Relaxed structures: In2GaAlN4

In In2GaAlN4, every Ga atom was replaced by B, Sc, As or Y. Each began in the structure of In2GaAlN4, and the atoms and the lattice relaxed within its symmetry.

In2BAlN4 (I-42m), relaxed in PBE (Quantum ESPRESSO):
{"group": "I-42m", "cell": {"a": 4.467, "c": 9.256}, "sites": [["Al", "2b", 0, 0, 0.5], ["B", "2a", 0, 0, 0], ["In", "4d", 0, 0.5, 0.25], ["N", "8i", 0.2203, 0.2203, 0.0941]]}

In2ScAlN4 (I-42m), held on the lattice of In2GaAlN4, relaxed in PBE (Quantum ESPRESSO):
{"group": "I-42m", "cell": {"a": 4.733, "c": 9.589}, "sites": [["Al", "2b", 0, 0, 0.5], ["In", "4d", 0, 0.5, 0.25], ["N", "8i", 0.2335, 0.2335, 0.6116], ["Sc", "2a", 0, 0, 0]]}
